BiInSe2Te (R-3m)

This crystal was derived from BiSbSe2Te (R-3m; itself made from Sb2Se2Te by substitution) by replacing Sb by In.

Method
We optimised the atoms and lattice with plane-wave HSE06+D3 in VASP, keeping the symmetry. For comparison we relaxed it with r2SCAN+D3(BJ) (VASP) and the machine-learned potential PET-OMat-S+D3(BJ).

Computing times, on virtual CPUs of a shared Intel Xeon server
Method | k-points | One run
HSE06+D3 (VASP) | 4×4×4 | 38 min on 16 CPUs
r2SCAN+D3(BJ) (VASP) | 7×7×7 | 3.7 min on 6 CPUs
mBEEF (VASP) | 7×7×7 | 10 min on 2 CPUs
r2SCAN+rVV10 (VASP) | 7×7×7 | 47 min on 2 CPUs
PET-OMat-S+D3(BJ) | n/a | under 1 s on 1 CPU
One run is the wall time to compute the 10-atom cell from scratch, at fixed geometry with those k-points, plus any analysis of its bands, orbitals and charges, which differs between methods. Semilocal runs correct the energies, forces and stresses of HSE06+D3 (VASP) for a coarse k-mesh, and a single run's time leaves them out.

Spin-orbit coupling is left out of the properties listed below, though the crystal holds Bi and Te. HSE06+D3 (VASP): In tests on layered crystals, this functional mostly had a layer's own lattice within 1%, but put the layers 2 to 3% too far apart. The HSE06+D3 k-mesh is coarse, which can put its gap about 0.05 eV off.

Properties
Property | Method and value
Band gap (eV) | HSE06+D3 gives 1.09, r2SCAN+D3(BJ) gives 0.66
Formation energy (eV/atom) | r2SCAN+D3(BJ) gives −0.439, PET-OMat-S+D3(BJ) gives −0.352
Volume per atom (Å³) | HSE06+D3 gives 29.26, r2SCAN+D3(BJ) gives 29.07, PET-OMat-S+D3(BJ) gives 28.16
Bulk modulus (GPa) | PET-OMat-S+D3(BJ) gives 36
Harmonic-mean electron mass (m_e) | r2SCAN+D3(BJ) gives 0.263

Rev-vdW-DF2 in the program Quantum ESPRESSO disagrees on the band gap, giving 0.17 eV.

Stability
At 0 K, PET-OMat-S+D3(BJ) finds no imaginary vibration in a supercell of 40 atoms.

Structure
The crystal is trigonal (R-3m). Its primitive cell in extended XYZ format, in Å:
10
Lattice="2.0668 3.5798 0 -2.0668 3.5798 0 0 -2.3865 19.7739" pbc="T T T"
Se 0 2.387 1.452
Se 0 2.387 18.322
Se 0 4.773 11.423
Se 0 0 8.351
In 0 2.387 12.661
In 0 2.387 7.113
Te 0 0 14.644
Te 0 4.773 5.13
Bi 0 0 2.978
Bi 0 4.773 16.795